Relaxed structures: Ti6O11

In Ti6O11, one O atom in 22 (site 1 of 11) was replaced by F or P. All runs used one cell of 34 atoms, in which the atoms and the lattice relaxed.

F substituting for O (site 1 of 11) in Ti6O11 (P-1), 1 in 22, spin-polarized, relaxed in r2SCAN:
34
Lattice="5.5857 0.0119 0.001 2.2907 6.7889 -0.0275 1.7392 -0.5846 9.5318" pbc="T T T"
O 6.699 6.477 0.279
Ti 3.069 5.494 0.498
Ti 1.831 1.93 0.626
O 4.674 4.55 0.604
F 1.725 3.976 1.092
O 5.501 1.949 1.369
O 2.851 1.454 2.07
Ti 4.437 0.304 2.337
O 2.853 6.133 2.266
Ti 5.459 3.763 2.354
O 5.637 5.632 2.797
O 3.894 3.707 3.268
O 6.741 3.262 3.664
Ti 3.927 5.624 3.941
O 4.511 1.109 4.037
Ti 2.78 2.192 3.994
O 1.694 0.692 4.515
O 7.876 5.523 5.012
Ti 6.781 3.973 5.502
O 5.069 5.086 5.453
Ti 5.628 0.607 5.567
O 2.842 2.931 5.815
O 5.654 2.496 6.234
O 3.961 0.564 6.705
Ti 5.145 5.902 7.128
O 6.774 0.085 7.238
Ti 4.034 2.446 7.216
O 6.762 4.751 7.424
O 4.138 4.278 8.176
O 8.022 2.266 8.557
Ti 7.799 4.238 8.788
O 5.036 1.701 8.902
Ti 6.638 0.85 8.973
O 3.025 -0.27 9.192

F substituting for O (site 1 of 11) in Ti6O11 (P-1), 1 in 22, spin-polarized, relaxed in PBEsol (doubtful):
34
Lattice="5.5341 0.0193 -0.0016 2.2786 6.7781 -0.0292 1.718 -0.5822 9.4976" pbc="T T T"
O 6.635 6.432 0.269
Ti 3.031 5.491 0.487
Ti 1.816 1.943 0.564
O 4.628 4.53 0.599
F 1.728 3.964 1.097
O 5.456 1.962 1.387
O 2.785 1.476 2.059
Ti 4.389 0.349 2.306
Ti 5.42 3.769 2.348
O 2.858 6.155 2.25
O 5.6 5.627 2.779
O 3.871 3.726 3.293
O 6.693 3.252 3.653
Ti 3.897 5.653 3.899
O 4.465 1.099 4.035
Ti 2.781 2.165 3.97
O 1.666 0.692 4.538
O 7.822 5.525 4.945
O 5.038 5.09 5.414
Ti 6.723 3.983 5.463
Ti 5.555 0.607 5.597
O 2.809 2.935 5.787
O 5.602 2.499 6.174
O 3.896 0.564 6.703
Ti 5.075 5.85 7.113
O 6.678 0.07 7.211
Ti 4.003 2.43 7.189
O 6.725 4.734 7.375
O 4.099 4.271 8.128
O 7.948 2.282 8.518
Ti 7.726 4.226 8.76
O 4.99 1.727 8.891
Ti 6.617 0.823 8.974
O 2.994 -0.244 9.16

P substituting for O (site 1 of 11) in Ti6O11 (P-1), 1 in 22, spin-polarized, relaxed in r2SCAN:
34
Lattice="5.5895 0.0417 -0.0201 2.3284 6.9185 -0.0501 1.701 -0.605 9.5691" pbc="T T T"
O 6.721 6.731 0.231
Ti 3.205 5.692 0.45
Ti 1.873 1.929 0.61
O 4.7 4.675 0.587
O 5.485 2.002 1.308
P 1.888 4.073 1.358
O 2.851 1.388 2.069
O 2.961 6.404 2.242
Ti 4.368 0.196 2.343
Ti 5.434 3.65 2.27
O 5.603 5.768 2.857
O 3.845 3.845 3.379
O 6.615 3.299 3.808
Ti 3.938 5.694 3.916
O 4.507 1.145 3.992
Ti 2.744 2.209 3.995
O 1.663 0.677 4.556
O 7.908 5.688 4.95
O 5.103 5.206 5.448
Ti 6.806 4.087 5.531
Ti 5.596 0.708 5.556
O 2.828 2.988 5.823
O 5.656 2.533 6.224
O 3.952 0.594 6.653
Ti 5.232 6.049 7.09
O 6.738 0.105 7.192
Ti 4.008 2.542 7.248
O 6.762 4.877 7.446
O 4.156 4.388 8.139
O 7.958 2.325 8.477
Ti 7.9 4.249 8.845
Ti 6.617 0.839 8.898
O 4.977 1.69 8.896
O 2.922 -0.207 9.095

P substituting for O (site 1 of 11) in Ti6O11 (P-1), 1 in 22, spin-polarized, relaxed in PBEsol (doubtful):
34
Lattice="5.5509 0.0514 -0.0368 2.3247 6.8951 -0.0515 1.6592 -0.5924 9.4957" pbc="T T T"
O 6.686 6.691 0.201
Ti 3.144 5.662 0.348
Ti 1.815 1.967 0.594
O 4.655 4.632 0.579
O 5.408 1.998 1.291
P 1.92 4.076 1.416
O 2.812 1.4 2.064
Ti 5.422 3.683 2.228
O 2.956 6.398 2.209
Ti 4.376 0.243 2.299
O 5.588 5.765 2.811
O 3.792 3.838 3.342
O 6.577 3.301 3.828
Ti 3.946 5.693 3.817
Ti 2.73 2.207 3.903
O 4.428 1.174 3.972
O 1.636 0.692 4.515
O 7.846 5.68 4.901
O 5.101 5.197 5.382
Ti 5.579 0.651 5.505
Ti 6.756 4.139 5.519
O 2.794 2.966 5.724
O 5.582 2.538 6.191
O 3.889 0.616 6.604
O 6.643 0.103 7.113
Ti 5.155 6.028 7.059
Ti 4.001 2.493 7.154
O 6.722 4.852 7.388
O 4.091 4.353 8.033
O 7.891 2.349 8.399
Ti 6.545 0.86 8.841
O 4.911 1.719 8.823
Ti 7.815 4.229 8.862
O 2.878 -0.171 9.011
